Computed properties of VNi6As (P4/mmm)

VNi6As was derived from VNi6Sb (P4/mmm) by replacing Sb by As.

The geometry is from r2SCAN (our DFT code, 500 eV cutoff) under symmetry constraints. Values from the hybrid HSE06 (our DFT code), PBEsol (our DFT code) and the hybrid HISS+SOC (our DFT code) follow a separate relaxation.

Computing times, on virtual CPUs of a shared AMD EPYC server
Method | k-points | One run
r2SCAN (our DFT code) | 10×10×5 | 49 s on 1 CPU
PBEsol (our DFT code) | 10×10×5 | 32 s on 1 CPU
r2SCAN+rVV10 (our DFT code) | 10×10×5 | 28 s on 1 CPU
MS-PBEl (VASP) | 10×10×5 | not given
HSE06 (our DFT code) | 8×8×4 | 52 s on 4 CPUs
HISS+SOC (our DFT code) | 8×8×4 | 2.4 min on 16 CPUs
PBEsol+DMFT (w2dynamics) | 14×14×6 | not given
One run is the wall time to compute the 8-atom cell from scratch, at fixed geometry with those k-points, plus any analysis of its bands, orbitals and charges, which differs between methods. DMFT's k-points and times are for primitive cells, which can have fewer atoms, and one run covers its bands and all the iterations of its loop.

The properties listed below are for a state with no moment on Ni. HSE06 tends to make a metal's bands too wide and its moments too large, so a GGA is often nearer to measurement. HISS+SOC tends to make a metal's bands too wide and its moments too large, so a GGA is often nearer to measurement. HISS is a doubly range-separated hybrid on PBE, with exact exchange only at middle range. The density of states is a broadened average over interpolated bands, and can be 20% or more from the value at the Fermi level itself.

The crystal is tetragonal (P4/mmm). Its primitive cell in extended XYZ format, in Å:
8
Lattice="3.5246 0 0 0 3.5246 0 0 0 7.1183" pbc="T T T"
V 0 0 0
Ni 1.762 1.762 0
Ni 1.762 1.762 3.559
Ni 0 1.762 1.721
Ni 0 1.762 5.397
Ni 1.762 0 1.721
Ni 1.762 0 5.397
As 0 0 3.559

Property | r2SCAN | HSE06 | PBEsol | HISS+SOC
Formation energy (eV/atom) | −0.162 | −0.120 | −0.224 | n/a
Volume per atom (Å³) | 11.05 | 10.96 | 10.95 | 10.78
Bulk modulus (GPa) | n/a | n/a | 221 | n/a
Density of states at E_F (states/eV per atom) | 0.81 | 0.54 | 0.90 | 0.48
Shear modulus (GPa) | n/a | n/a | 89 | n/a
Debye temperature from elasticity (K) | n/a | n/a | 469 | n/a
Highest phonon at Γ (cm⁻¹) | 295 | 299 | 296 | n/a

It has no band gap in r2SCAN, and the states at the Fermi level are mainly Ni d and V d. It has none in HSE06 or HISS+SOC either. The machine-learned potential PET-OMat-S disagrees on the shear modulus, giving 66 GPa. Dynamical mean-field theory (PBEsol+DMFT in w2dynamics; U = 8.5 eV and J = 0.93 eV on Ni d; U = 4.9 eV and J = 0.64 eV on V d; a static U of 2 eV on As p) describes the paramagnet at 600 K. Such results depend on U and J, and some true Mott insulators stay metals. The paramagnet is a Fermi liquid. It has a mass enhancement of 1.4 and no large unscreened d moment.

At 0 K, r2SCAN finds no imaginary vibration at the zone centre.